Relaxed structures: LaTiSi2

Films of LaTiSi2 with (100) faces were cut to different thicknesses. Each has the bulk's composition, and bare surfaces. Indices refer to the conventional cell of the ordered crystal (Pmn21). The in-plane lattice was held at the bulk's, and all atoms relaxed.

The (100) surface of LaTiSi2 (Pmn21), 3.7 Å film, relaxed in PBEsol (VASP):
8
Lattice="7.7096 0 0 0 5.3424 0 0 0 14.863" pbc="T T F"
La 7.187 4.698 6.225
Si 2.311 0.815 6.459
Si 5.847 1.994 6.619
Ti 3.448 3.178 6.917
Ti 4.261 0.507 7.946
Si 1.863 4.665 8.244
Si 5.398 3.487 8.404
La 0.523 2.026 8.638

The (100) surface of LaTiSi2 (Pmn21), 5.6 Å film, relaxed in PBEsol (VASP):
12
Lattice="7.7096 0 0 0 5.3424 0 0 0 16.726" pbc="T T F"
La 7.187 4.764 6.197
Si 2.545 0.479 6.411
Si 5.683 2.121 6.472
Ti 3.367 3.172 6.861
Ti 4.289 0.783 8.363
La 0.518 1.964 8.363
Si 5.419 3.608 8.363
Si 1.838 4.627 8.363
Ti 3.367 3.172 9.865
Si 2.545 0.479 10.315
Si 5.683 2.121 10.254
La 7.187 4.764 10.529

The (100) surface of LaTiSi2 (Pmn21), 7.5 Å film, relaxed in PBEsol (VASP):
16
Lattice="7.7096 0 0 0 5.3424 0 0 0 18.589" pbc="T T F"
La 7.057 4.776 6.306
Si 2.615 0.43 6.414
Si 5.593 2.13 6.474
Ti 3.34 3.209 6.884
La 0.507 1.985 8.177
Ti 4.287 0.69 8.405
Si 5.329 3.528 8.388
Si 1.846 4.622 8.377
Si 2.38 0.856 10.201
Si 5.864 1.951 10.212
Ti 3.422 3.361 10.184
La 7.203 4.656 10.412
Ti 4.37 0.538 11.705
Si 2.117 4.801 12.115
Si 5.095 3.102 12.175
La 0.653 2.105 12.283
